Relaxed structures: ZrPtSn

Films of ZrPtSn with (110) faces were cut to different thicknesses. Each has the bulk's composition, and bare surfaces. The in-plane lattice was held at the bulk's, and all atoms relaxed.

The (110) surface of ZrPtSn (F-43m), 6.8 Å film, relaxed in r2SCAN:
9
Lattice="6.3779 0 0 0 4.5098 0 0 0 17.5336" pbc="T T F"
Sn 0.086 2.255 6.313
Zr 3.2 2.255 6.58
Pt 4.742 0 6.677
Sn 3.087 0 8.767
Zr 6.332 0 8.767
Pt 1.631 2.255 8.767
Pt 4.742 0 10.856
Zr 3.2 2.255 10.954
Sn 0.086 2.255 11.22

The (110) surface of ZrPtSn (F-43m), 6.8 Å film, relaxed in PBE:
9
Lattice="6.4114 0 0 0 4.5335 0 0 0 17.5336" pbc="T T F"
Sn 0.095 2.267 6.278
Zr 3.221 2.267 6.578
Pt 4.765 0 6.65
Sn 3.103 0 8.767
Zr 6.358 0 8.767
Pt 1.626 2.267 8.767
Pt 4.765 0 10.883
Zr 3.221 2.267 10.955
Sn 0.095 2.267 11.255

The (110) surface of ZrPtSn (F-43m), 9.1 Å film, relaxed in r2SCAN:
12
Lattice="6.3779 0 0 0 4.5098 0 0 0 19.8003" pbc="T T F"
Sn 0.093 2.255 6.314
Zr 3.19 2.255 6.627
Pt 4.746 0 6.682
Zr 6.357 0 8.709
Sn 3.14 0 8.828
Pt 1.606 2.255 8.778
Pt 4.795 0 11.023
Sn 6.329 2.255 10.973
Zr 3.168 2.255 11.091
Pt 1.558 2.255 13.118
Zr 0.001 0 13.173
Sn 3.282 0 13.486

The (110) surface of ZrPtSn (F-43m), 9.1 Å film, relaxed in PBE:
12
Lattice="6.4114 0 0 0 4.5335 0 0 0 19.8003" pbc="T T F"
Sn 0.1 2.267 6.278
Zr 3.21 2.267 6.617
Pt 4.769 0 6.654
Zr 6.388 0 8.704
Sn 3.157 0 8.824
Pt 1.61 2.267 8.766
Pt 4.816 0 11.034
Sn 6.363 2.267 10.976
Zr 3.182 2.267 11.096
Pt 1.563 2.267 13.147
Zr 0.005 0 13.184
Sn 3.306 0 13.522

The (110) surface of ZrPtSn (F-43m), 11.3 Å film, relaxed in r2SCAN:
15
Lattice="6.3779 0 0 0 4.5098 0 0 0 22.0671" pbc="T T F"
Sn 0.101 2.255 6.315
Zr 3.198 2.255 6.614
Pt 4.758 0 6.686
Zr 6.349 0 8.739
Sn 3.133 0 8.812
Pt 1.611 2.255 8.778
Pt 4.759 0 11.034
Zr 3.19 2.255 11.034
Sn 6.371 2.255 11.034
Sn 3.133 0 13.255
Zr 6.349 0 13.328
Pt 1.611 2.255 13.289
Pt 4.758 0 15.381
Zr 3.198 2.255 15.453
Sn 0.101 2.255 15.752

The (110) surface of ZrPtSn (F-43m), 11.3 Å film, relaxed in PBE:
15
Lattice="6.4114 0 0 0 4.5335 0 0 0 22.0671" pbc="T T F"
Sn 0.113 2.267 6.267
Zr 3.219 2.267 6.598
Pt 4.783 0 6.652
Zr 6.379 0 8.729
Sn 3.149 0 8.8
Pt 1.613 2.267 8.762
Pt 4.781 0 11.034
Zr 3.202 2.267 11.034
Sn 6.401 2.267 11.034
Sn 3.149 0 13.267
Zr 6.379 0 13.339
Pt 1.613 2.267 13.305
Pt 4.783 0 15.416
Zr 3.219 2.267 15.469
Sn 0.113 2.267 15.8

The (110) surface of ZrPtSn (F-43m), 13.6 Å film, relaxed in r2SCAN:
18
Lattice="6.3779 0 0 0 4.5098 0 0 0 24.3339" pbc="T T F"
Sn 0.102 2.255 6.324
Zr 3.198 2.255 6.624
Pt 4.757 0 6.695
Zr 6.352 0 8.741
Sn 3.138 0 8.826
Pt 1.612 2.255 8.788
Pt 4.769 0 11.043
Sn 6.369 2.255 11.022
Zr 3.186 2.255 11.055
Sn 3.18 0 13.312
Zr 6.375 0 13.279
Pt 1.58 2.255 13.291
Pt 4.801 0 15.546
Sn 6.327 2.255 15.507
Zr 3.164 2.255 15.593
Pt 1.568 2.255 17.639
Zr 0.009 0 17.709
Sn 3.291 0 18.01

The (110) surface of ZrPtSn (F-43m), 13.6 Å film, relaxed in PBE:
18
Lattice="6.4114 0 0 0 4.5335 0 0 0 24.3339" pbc="T T F"
Sn 0.108 2.267 6.277
Zr 3.221 2.267 6.604
Pt 4.782 0 6.656
Zr 6.383 0 8.724
Sn 3.155 0 8.811
Pt 1.616 2.267 8.765
Pt 4.793 0 11.039
Zr 3.2 2.267 11.049
Sn 6.401 2.267 11.015
Sn 3.195 0 13.319
Zr 6.406 0 13.285
Pt 1.587 2.267 13.295
Sn 6.361 2.267 15.523
Pt 4.822 0 15.569
Zr 3.178 2.267 15.61
Zr 0.015 0 17.73
Pt 1.576 2.267 17.678
Sn 3.314 0 18.057
